Relaxed structures: HfSiO4

In HfSiO4, every Hf atom was replaced by Ge, Zr or Sn. Each began in the structure of HfSiO4, and the atoms and the lattice relaxed within its symmetry.

GeSiO4 (Cmmm), held on the lattice of HfSiO4, relaxed in PBE (VASP):
{"group": "Cmmm", "cell": {"a": 6.371, "b": 6.563, "c": 2.971}, "sites": [["Ge", "2b", 0, 0.5, 0], ["O", "4h", 0.1982, 0.5, 0.5], ["O", "4i", 0, 0.1783, 0], ["Si", "2d", 0, 0, 0.5]]}
